Relaxed structures: Pt2CuGa

In Pt2CuGa, a fraction x of the Cu atoms was replaced by Ag. Every composition used one cell of 16 atoms with 4 of these sites, and the atoms and the lattice relaxed.

Pt2CuGa (Fmmm), relaxed in r2SCAN (VASP):
{"group": "Fmmm", "cell": {"a": 5.659, "b": 5.663, "c": 6.967}, "sites": [["Cu", "4a", 0, 0, 0], ["Ga", "4b", 0, 0, 0.5], ["Pt", "8f", 0.25, 0.25, 0.25]]}

Pt2CuGa (Fmmm), relaxed in PBEsol (Quantum ESPRESSO):
{"group": "Fmmm", "cell": {"a": 5.613, "b": 5.617, "c": 6.962}, "sites": [["Cu", "4a", 0, 0, 0], ["Ga", "4b", 0, 0, 0.5], ["Pt", "8f", 0.25, 0.25, 0.25]]}

Pt8Cu3AgGa4 (Immm), relaxed in PBEsol (Quantum ESPRESSO):
{"group": "Immm", "cell": {"a": 5.65, "b": 7.034, "c": 11.311}, "sites": [["Ag", "2a", 0, 0, 0], ["Cu", "2c", 0, 0, 0.5], ["Cu", "4j", 0, 0.5, 0.26], ["Ga", "2b", 0, 0.5, 0.5], ["Ga", "2d", 0, 0.5, 0], ["Ga", "4i", 0, 0, 0.2432], ["Pt", "16o", 0.2473, 0.2357, 0.373]]}

Pt4CuAgGa2 (Cmmm), relaxed in PBEsol (Quantum ESPRESSO):
{"group": "Cmmm", "cell": {"a": 5.668, "b": 7.131, "c": 5.705}, "sites": [["Ag", "2a", 0, 0, 0], ["Cu", "2c", 0, 0.5, 0.5], ["Ga", "2b", 0, 0.5, 0], ["Ga", "2d", 0, 0, 0.5], ["Pt", "8m", 0.25, 0.25, 0.2581]]}

Pt8CuAg3Ga4 (Immm), relaxed in PBEsol (Quantum ESPRESSO):
{"group": "Immm", "cell": {"a": 5.71, "b": 7.214, "c": 11.437}, "sites": [["Ag", "2d", 0, 0.5, 0], ["Ag", "4i", 0, 0, 0.2611], ["Cu", "2b", 0, 0.5, 0.5], ["Ga", "2a", 0, 0, 0], ["Ga", "2c", 0, 0, 0.5], ["Ga", "4j", 0, 0.5, 0.2458], ["Pt", "16o", 0.2477, 0.265, 0.377]]}

Pt2AgGa (Fmmm), relaxed in r2SCAN (VASP):
{"group": "Fmmm", "cell": {"a": 5.78, "b": 5.782, "c": 7.358}, "sites": [["Ag", "4a", 0, 0, 0], ["Ga", "4b", 0, 0, 0.5], ["Pt", "8f", 0.25, 0.25, 0.25]]}

Pt2AgGa (Fmmm), relaxed in PBEsol (Quantum ESPRESSO):
{"group": "Fmmm", "cell": {"a": 5.727, "b": 5.729, "c": 7.344}, "sites": [["Ag", "4a", 0, 0, 0], ["Ga", "4b", 0, 0, 0.5], ["Pt", "8f", 0.25, 0.25, 0.25]]}
